Relaxed structures: Ta4MoS3Se7

In Ta4MoS3Se7, one S atom in 9 (site 1 of 3) was replaced by N, Cl or Sb. All runs used one cell of 45 atoms, in which the atoms and the lattice relaxed.

Ta4MoS3Se7 (Cm), relaxed in r2SCAN+D3(BJ):
{"group": "Cm", "cell": {"a": 5.854, "b": 3.38, "c": 31.692, "beta": 93.54}, "sites": [["Mo", "2a", 0.0005, 0, 0.0014], ["S", "2a", 0.348, 0.5, 0.5443], ["S", "2a", 0.4512, 0, 0.3538], ["S", "2a", 0.4836, 0, 0.4506], ["Se", "2a", 0.0503, 0, 0.1509], ["Se", "2a", 0.0859, 0, 0.2573], ["Se", "2a", 0.1499, 0.5, 0.95], ["Se", "2a", 0.1843, 0.5, 0.0529], ["Se", "2a", 0.2481, 0, 0.7446], ["Se", "2a", 0.2837, 0, 0.851], ["Se", "2a", 0.3819, 0.5, 0.6457], ["Ta", "2a", 0.0992, 0.5, 0.7978], ["Ta", "2a", 0.1972, 0, 0.5916], ["Ta", "2a", 0.3007, 0.5, 0.4021], ["Ta", "2a", 0.4014, 0, 0.2041]]}

Ta4MoS3Se7 (Cm), relaxed in rVV10:
{"group": "Cm", "cell": {"a": 5.938, "b": 3.428, "c": 31.913, "beta": 93.57}, "sites": [["Mo", "2a", 0.0005, 0, 0.0015], ["S", "2a", 0.3477, 0.5, 0.5434], ["S", "2a", 0.4511, 0, 0.3536], ["S", "2a", 0.4838, 0, 0.4511], ["Se", "2a", 0.0502, 0, 0.1506], ["Se", "2a", 0.0862, 0, 0.2584], ["Se", "2a", 0.1497, 0.5, 0.9494], ["Se", "2a", 0.1846, 0.5, 0.0536], ["Se", "2a", 0.2479, 0, 0.7437], ["Se", "2a", 0.2839, 0, 0.8516], ["Se", "2a", 0.382, 0.5, 0.6458], ["Ta", "2a", 0.0992, 0.5, 0.7976], ["Ta", "2a", 0.197, 0, 0.591], ["Ta", "2a", 0.3008, 0.5, 0.4023], ["Ta", "2a", 0.4015, 0, 0.2045]]}

Ta4MoS3Se7 (Cm), relaxed in HSE06+D3(BJ):
{"group": "Cm", "cell": {"a": 5.759, "b": 3.325, "c": 30.372, "beta": 93.63}, "sites": [["Mo", "2a", 0.4995, 0.5, 0.9985], ["S", "2a", 0.0157, 0.5, 0.5473], ["S", "2a", 0.0495, 0.5, 0.6485], ["S", "2a", 0.1527, 0, 0.4577], ["Se", "2a", 0.1172, 0, 0.3516], ["Se", "2a", 0.2154, 0.5, 0.1463], ["Se", "2a", 0.2526, 0.5, 0.2577], ["Se", "2a", 0.315, 0, 0.945], ["Se", "2a", 0.3507, 0, 0.0519], ["Se", "2a", 0.4135, 0.5, 0.7407], ["Se", "2a", 0.4507, 0.5, 0.8521], ["Ta", "2a", 0.0988, 0.5, 0.7965], ["Ta", "2a", 0.1993, 0, 0.598], ["Ta", "2a", 0.3027, 0.5, 0.408], ["Ta", "2a", 0.4007, 0, 0.2021]]}

N substituting for S (site 1 of 3) in Ta4MoS3Se7 (Cm), 1 in 9, relaxed in r2SCAN+D3(BJ):
45
Lattice="0.0026 -5.8391 0.0049 -5.0607 2.9218 -0.0099 1.641 -0.9475 -31.6971" pbc="T T T"
Mo -0.047 -3.865 -31.655
Mo -1.734 -0.944 -31.659
Mo 1.638 -0.946 -31.655
Se -1.736 -2.89 -30.027
Se -3.423 0.031 -30.031
Se -0.05 0.029 -30.027
Se -0.049 -3.862 -26.919
Se -1.736 -0.944 -26.925
Se -3.426 1.977 -26.929
Ta -3.425 -1.914 -25.24
Ta -0.053 -1.915 -25.231
Ta -1.741 1.004 -25.24
Se -3.426 -3.859 -23.552
Se -0.054 -3.862 -23.547
Se -1.744 -0.939 -23.55
S -0.062 -1.91 -20.621
S -1.712 -4.767 -20.368
S -3.471 -1.97 -20.373
Ta -3.424 0.031 -18.886
Ta -1.645 -2.752 -18.835
Ta -0.124 -0.119 -18.835
N 0.109 -2.009 -18.005
S -3.43 -1.978 -17.355
S -1.684 -4.798 -17.35
S -1.676 -2.917 -14.438
S -3.377 0.004 -14.444
S 0.003 -0.009 -14.438
Ta -3.364 -3.888 -12.937
Ta 0.003 -3.9 -12.932
Ta -1.692 -0.969 -12.938
Se -1.685 -2.917 -11.225
Se -3.377 0.004 -11.23
Se -0.002 -0.001 -11.225
Se -0.002 -3.89 -8.087
Se -1.69 -0.97 -8.092
Se -3.378 1.95 -8.097
Ta -3.379 -1.941 -6.408
Ta -0.006 -1.943 -6.403
Ta -1.693 0.978 -6.408
Se -0.007 -3.888 -4.715
Se -1.694 -0.968 -4.72
Se -3.382 1.953 -4.725
Se -3.372 -1.945 -1.59
Se 0.001 -1.946 -1.585
Se -1.687 0.974 -1.59

N substituting for S (site 1 of 3) in Ta4MoS3Se7 (Cm), 1 in 9, relaxed in HSE06+D3(BJ):
45
Lattice="0.0026 -5.7478 0.0054 -4.9817 2.8762 -0.0107 1.6095 -0.9292 -30.3795" pbc="T T T"
Mo -0.057 -3.798 -30.34
Mo -1.718 -0.923 -30.346
Mo 1.602 -0.925 -30.34
Se -1.72 -2.838 -28.721
Se -3.381 0.037 -28.726
Se -0.061 0.035 -28.721
Se -0.063 -3.793 -25.894
Se -1.723 -0.921 -25.9
Se -3.387 1.954 -25.904
Ta -3.386 -1.876 -24.215
Ta -0.068 -1.876 -24.204
Ta -1.728 0.997 -24.215
Se -3.386 -3.789 -22.521
Se -0.067 -3.794 -22.516
Se -1.733 -0.915 -22.518
S -0.062 -1.879 -19.827
S -1.683 -4.688 -19.598
S -3.42 -1.943 -19.603
Ta -1.629 -2.709 -18.063
Ta -0.127 -0.108 -18.063
Ta -3.377 0.034 -18.106
N 0.106 -1.977 -17.21
S -1.663 -4.714 -16.575
S -3.387 -1.947 -16.581
S -1.607 -2.855 -13.893
S 0.011 -0.054 -13.893
S -3.348 0.018 -13.899
Ta 0.011 -3.921 -12.376
Ta -3.237 -3.794 -12.381
Ta -1.724 -0.92 -12.38
Se -1.635 -2.867 -10.663
Se -3.332 0.008 -10.668
Se 0.007 -0.024 -10.663
Se 0.003 -3.832 -7.811
Se -1.658 -0.958 -7.816
Se -3.32 1.917 -7.822
Ta -3.321 -1.913 -6.131
Ta -0.001 -1.915 -6.125
Ta -1.662 0.96 -6.131
Se -0.002 -3.83 -4.434
Se -1.664 -0.955 -4.439
Se -3.325 1.92 -4.444
Se -3.324 -1.912 -1.585
Se -0.004 -1.913 -1.58
Se -1.666 0.962 -1.585

Cl substituting for S (site 1 of 3) in Ta4MoS3Se7 (Cm), 1 in 9, relaxed in r2SCAN+D3(BJ):
45
Lattice="0 -5.8501 -0.0002 -5.0664 2.9251 0.0004 1.6907 -0.9761 -31.7014" pbc="T T T"
Mo 0.002 -3.901 -31.65
Mo -1.687 -0.976 -31.65
Mo -3.376 1.949 -31.649
Se -1.687 -2.926 -30.021
Se -3.375 -0.001 -30.02
Se 0.002 -0.001 -30.021
Se 0.002 -3.902 -26.927
Se -1.687 -0.976 -26.927
Se -3.375 1.949 -26.926
Ta -3.376 -1.951 -25.244
Ta 0.002 -1.951 -25.246
Ta -1.687 0.974 -25.244
Se 0.002 -3.9 -23.559
Se -1.686 -0.977 -23.558
Se -3.376 1.948 -23.558
S -3.377 -1.951 -20.536
S -1.688 0.974 -20.536
S 0.001 -1.951 -20.45
Ta 0.001 -5.807 -19.001
Ta -1.726 -2.948 -19.001
Ta -3.339 -0.023 -19.001
S -3.376 -1.951 -17.453
S -1.688 0.974 -17.453
Cl 0.001 -1.951 -17.375
S 0.001 -5.803 -14.435
S -1.73 -2.949 -14.435
S -3.336 -0.024 -14.435
Ta 0.001 -3.822 -12.935
Ta -1.62 -1.014 -12.935
Ta -3.445 1.911 -12.935
Se 0.001 -5.826 -11.222
Se -1.709 -2.937 -11.222
Se -3.356 -0.013 -11.221
Se 0 -3.9 -8.073
Se -1.688 -0.975 -8.073
Se -3.378 1.95 -8.073
Ta -3.377 -1.95 -6.39
Ta 0 -1.95 -6.39
Ta -1.688 0.975 -6.39
Se 0 -3.9 -4.705
Se -1.689 -0.975 -4.705
Se -3.377 1.95 -4.705
Se -3.378 -1.95 -1.576
Se 0 -1.95 -1.577
Se -1.689 0.975 -1.576

Cl substituting for S (site 1 of 3) in Ta4MoS3Se7 (Cm), 1 in 9, relaxed in rVV10:
45
Lattice="0 -5.9352 -0.0002 -5.14 2.9676 0.0004 1.7152 -0.9903 -31.8778" pbc="T T T"
Mo 0.002 -3.958 -31.826
Mo -1.712 -0.99 -31.826
Mo -3.425 1.977 -31.826
Se -1.711 -2.969 -30.165
Se -3.425 -0.001 -30.164
Se 0.002 -0.001 -30.165
Se 0.002 -3.958 -27.081
Se -1.712 -0.99 -27.081
Se -3.424 1.978 -27.081
Ta -3.425 -1.979 -25.366
Ta 0.002 -1.979 -25.368
Ta -1.711 0.988 -25.366
Se 0.002 -3.957 -23.646
Se -1.711 -0.991 -23.646
Se -3.426 1.977 -23.646
S -1.712 -4.945 -20.649
S -3.427 -1.98 -20.649
S 0.003 -1.98 -20.556
Ta -0.001 -5.889 -19.092
Ta -1.753 -2.99 -19.092
Ta -3.383 -0.026 -19.091
S -1.712 -4.945 -17.521
S -3.427 -1.98 -17.521
Cl 0.002 -1.98 -17.438
S 0 -5.928 -14.545
S -1.719 -2.971 -14.544
S -3.42 -0.004 -14.544
Ta 0.001 -3.949 -13.025
Ta -1.705 -0.994 -13.025
Ta -3.434 1.974 -13.025
Se 0.001 -5.932 -11.281
Se -1.716 -2.97 -11.281
Se -3.423 -0.002 -11.28
Se 0 -3.957 -8.164
Se -1.713 -0.989 -8.163
Se -3.427 1.978 -8.163
Ta -3.426 -1.979 -6.447
Ta 0 -1.979 -6.447
Ta -1.713 0.989 -6.447
Se 0 -3.957 -4.728
Se -1.713 -0.989 -4.728
Se -3.426 1.978 -4.728
Se -3.427 -1.978 -1.609
Se 0 -1.978 -1.609
Se -1.714 0.989 -1.609

Cl substituting for S (site 1 of 3) in Ta4MoS3Se7 (Cm), 1 in 9, relaxed in HSE06+D3(BJ):
45
Lattice="0 -5.7536 -0.0001 -4.9828 2.8768 0.0003 1.6623 -0.9597 -30.3924" pbc="T T T"
Mo 0.001 -3.837 -30.344
Mo -1.66 -0.96 -30.344
Mo -3.32 1.917 -30.344
Se -1.659 -2.878 -28.722
Se -3.32 -0.001 -28.722
Se 0.002 -0.001 -28.722
Se 0.002 -3.837 -25.91
Se -1.66 -0.96 -25.91
Se -3.32 1.917 -25.91
Ta -3.32 -1.919 -24.226
Ta 0.002 -1.919 -24.228
Ta -1.659 0.958 -24.226
Se 0.002 -3.836 -22.534
Se -1.658 -0.961 -22.534
Se -3.321 1.916 -22.534
S -3.321 -1.919 -19.762
S -1.66 0.959 -19.762
S 0.001 -1.919 -19.696
Ta 0 -5.718 -18.228
Ta -1.691 -2.895 -18.228
Ta -3.289 -0.019 -18.227
S -3.321 -1.919 -16.673
S -1.66 0.959 -16.673
Cl 0.001 -1.919 -16.623
S -1.63 -2.859 -13.883
S -3.353 0.018 -13.883
S 0 -0.036 -13.883
Ta 0 -3.914 -12.371
Ta -3.254 -3.797 -12.371
Ta -1.729 -0.92 -12.371
Se -1.645 -2.868 -10.656
Se -3.337 0.009 -10.655
Se 0 -0.018 -10.656
Se 0 -3.836 -7.806
Se -1.661 -0.959 -7.806
Se -3.322 1.918 -7.806
Ta -3.322 -1.918 -6.119
Ta 0 -1.918 -6.12
Ta -1.661 0.959 -6.119
Se 0 -3.836 -4.43
Se -1.661 -0.959 -4.43
Se -3.322 1.918 -4.43
Se -3.322 -1.918 -1.572
Se 0 -1.918 -1.572
Se -1.661 0.959 -1.572

Sb substituting for S (site 1 of 3) in Ta4MoS3Se7 (Cm), 1 in 9, relaxed in r2SCAN+D3(BJ):
45
Lattice="0.0014 -5.8662 0.0012 -5.0824 2.9343 -0.0024 1.683 -0.9717 -31.6332" pbc="T T T"
Mo -0.01 -3.904 -31.587
Mo -1.705 -0.971 -31.588
Mo -3.4 1.963 -31.589
Se -1.705 -2.926 -29.962
Se -3.399 0.008 -29.963
Se -0.012 0.007 -29.962
Se -3.396 -3.903 -26.872
Se -0.009 -3.906 -26.871
Se -1.705 -0.971 -26.872
Ta -3.398 -1.948 -25.194
Ta -0.011 -1.949 -25.197
Ta -1.705 0.984 -25.194
Se -0.01 -3.901 -23.511
Se -1.703 -0.972 -23.511
Se -3.402 1.961 -23.513
S -1.708 -4.871 -20.532
S -3.41 -1.95 -20.533
S -0.006 -1.952 -20.345
Ta -0.026 -5.797 -18.979
Ta -1.767 -2.944 -18.98
Ta -3.329 -0.033 -18.977
S -1.705 -4.874 -17.43
S -3.406 -1.951 -17.431
Sb -0.006 -1.952 -16.959
S -1.644 -2.908 -14.413
S 0.003 -0.055 -14.413
S -3.428 0.024 -14.414
Ta 0.004 -3.971 -12.915
Ta -3.333 -3.882 -12.917
Ta -1.742 -0.95 -12.915
Se -1.665 -2.92 -11.205
Se -3.411 0.014 -11.206
Se 0.003 -0.031 -11.205
Se -3.386 -3.909 -8.072
Se 0.001 -3.912 -8.07
Se -1.695 -0.976 -8.072
Ta -3.389 -1.954 -6.392
Ta -0.001 -1.955 -6.393
Ta -1.695 0.979 -6.392
Se -0.001 -3.909 -4.708
Se -1.695 -0.977 -4.709
Se -3.39 1.957 -4.711
Se -3.387 -1.955 -1.58
Se 0.001 -1.956 -1.578
Se -1.694 0.978 -1.58

Sb substituting for S (site 1 of 3) in Ta4MoS3Se7 (Cm), 1 in 9, relaxed in rVV10:
45
Lattice="0.0002 -5.9487 -0.0001 -5.1521 2.9745 0.0002 1.7182 -0.992 -32.0134" pbc="T T T"
Mo 0 -3.966 -31.973
Mo -1.717 -0.992 -31.973
Mo -3.434 1.983 -31.973
Se -1.717 -2.974 -30.314
Se -3.434 0 -30.314
Se 0 0 -30.314
Se -3.434 -3.965 -27.234
Se 0 -3.967 -27.234
Se -1.719 -0.991 -27.234
Ta -3.435 -1.983 -25.522
Ta 0 -1.983 -25.526
Ta -1.718 0.992 -25.522
Se 0 -3.963 -23.805
Se -1.715 -0.992 -23.805
Se -3.437 1.982 -23.805
S -1.719 -4.955 -20.838
S -3.437 -1.983 -20.838
S -0.001 -1.983 -20.662
Ta -0.003 -5.886 -19.267
Ta -1.773 -3.002 -19.267
Ta -3.38 -0.031 -19.267
S -1.719 -4.955 -17.689
S -3.437 -1.982 -17.689
Sb -0.001 -1.982 -17.165
S -1.685 -2.959 -14.528
S -3.461 0.015 -14.528
S 0.003 -0.036 -14.528
Ta 0.003 -4.01 -13.011
Ta -3.395 -3.946 -13.011
Ta -1.751 -0.972 -13.011
Se -1.697 -2.966 -11.266
Se -3.449 0.008 -11.266
Se 0.003 -0.021 -11.266
Se -3.432 -3.966 -8.16
Se 0.001 -3.968 -8.16
Se -1.717 -0.991 -8.16
Ta -3.433 -1.983 -6.447
Ta 0.001 -1.984 -6.449
Ta -1.716 0.991 -6.447
Se 0.001 -3.966 -4.73
Se -1.716 -0.992 -4.729
Se -3.434 1.982 -4.729
Se -3.435 -1.982 -1.617
Se -0.001 -1.983 -1.617
Se -1.718 0.992 -1.617

Sb substituting for S (site 1 of 3) in Ta4MoS3Se7 (Cm), 1 in 9, relaxed in HSE06+D3(BJ) (doubtful: this method may have relaxed the cell to another structure than the given one):
45
Lattice="0.0163 -5.7616 0.0374 -5.0142 2.8949 -0.0749 1.3215 -0.763 -30.1181" pbc="T T T"
Mo -0.342 -3.637 -30.091
Mo -2.019 -0.752 -30.129
Mo 1.318 -0.761 -30.091
Se -2.03 -2.663 -28.497
Se -3.707 0.223 -28.534
Se -0.369 0.213 -28.497
Se -3.735 -3.593 -25.702
Se -0.4 -3.606 -25.665
Se -2.079 -0.717 -25.702
Ta -3.764 -1.661 -24.033
Ta -0.427 -1.671 -24.004
Ta -2.104 1.214 -24.033
Se -3.796 2.186 -22.374
Se -0.437 -3.577 -22.299
Se -2.111 -0.699 -22.332
S -2.144 -4.454 -19.59
S -3.873 -1.659 -19.628
S -0.432 -1.668 -19.391
Ta -2.24 -2.516 -18.07
Ta -0.602 0.322 -18.07
Ta -3.688 0.212 -18.033
S -2.151 -4.447 -16.478
S -3.882 -1.656 -16.516
Sb -0.416 -1.677 -16.006
S -1.43 -2.92 -13.82
S 0.153 -0.177 -13.82
S -3.182 -0.08 -13.85
Ta 0.168 -3.976 -12.297
Ta -3.131 -3.9 -12.335
Ta -1.577 -1.007 -12.286
Se -1.504 -2.951 -10.613
Se 0.143 -0.098 -10.613
Se -3.238 -0.048 -10.635
Se -3.23 -3.884 -7.806
Se 0.104 -3.898 -7.769
Se -1.571 -1.01 -7.807
Ta -3.258 -1.951 -6.136
Ta 0.081 -1.964 -6.103
Ta -1.6 0.921 -6.136
Se -3.286 1.897 -4.477
Se 0.067 -3.873 -4.402
Se -1.607 -0.99 -4.439
Se -3.315 -1.921 -1.614
Se 0.022 -1.93 -1.576
Se -1.654 0.955 -1.614
